FeCoPd4Ni10 (C2/m)

FeCoPd4Ni10 was modelled from CoPd2Ni5 (Immm) by replacing 50% of the Co by Fe in an ordered pattern.

How was it computed?
Our DFT code relaxed the cell in r2SCAN, with our DFT code's soft PAW datasets, plane waves to 500 eV, Gaussian smearing of 0.1 eV. That geometry also served for the hybrid HSE06 (our DFT code). A copy was also relaxed with PBEsol (our DFT code).

Computing times, on virtual CPUs of a shared AMD EPYC server
Method | k-points | One run
r2SCAN (our DFT code) | 7×6×6 | 5.1 min on 8 CPUs
r2SCAN (VASP) | 7×6×6 | not given
PBEsol (our DFT code) | 7×6×6 | 2.2 min on 2 CPUs
MVS (VASP) | 7×6×6 | not given
HSE06 (our DFT code) | 7×6×6 | 4.6 min on 16 CPUs
One run is the wall time to compute the 16-atom cell from scratch, at fixed geometry with those k-points, plus any analysis of its bands, orbitals and charges, which differs between methods.

r2SCAN tends to overstate a metal's moments. HSE06 tends to make a metal's bands too wide and its moments too large, so a GGA is often nearer to measurement. The spins were started parallel, and another order may lie lower.

What does the calculation predict?
Property | Method and value
Formation energy (eV/atom) | r2SCAN gives 0.044, PBEsol gives 0.057
Spin moment per atom (μB) | r2SCAN gives 0.83, HSE06 gives 0.94, PBEsol gives 0.74
Volume per atom (Å³) | r2SCAN gives 11.98, PBEsol gives 11.74
Bulk modulus (GPa) | PBEsol gives 212

It has no band gap in r2SCAN, and the states at the Fermi level are mainly Ni d. It has none in HSE06 either.

What is known of its stability?
At 0 K, PBEsol finds no imaginary vibration at the zone centre. In r2SCAN it is unstable against its elements.

Where are the atoms?
The crystal is monoclinic (C2/m). Its primitive cell in POSCAR format:
FeCoPd4Ni10
1.0
5.1464 0.0079 0
-2.5808 -4.9617 0
1.2904 2.4808 -7.5115
Fe Co Ni Pd
1 1 10 4
Direct
0 0 0
0.5 0 0
0.7486 0.4968 0
0.2514 0.5032 0
0.3754 0.362 0.2224
0.8745 0.3618 0.2225
0.1255 0.6382 0.7775
0.6246 0.638 0.7776
0.6246 0.8604 0.2224
0.1255 0.8607 0.2225
0.8745 0.1393 0.7775
0.3754 0.1396 0.7776
0.7503 0.7405 0.4794
0.2497 0.7389 0.4794
0.7503 0.2611 0.5206
0.2497 0.2595 0.5206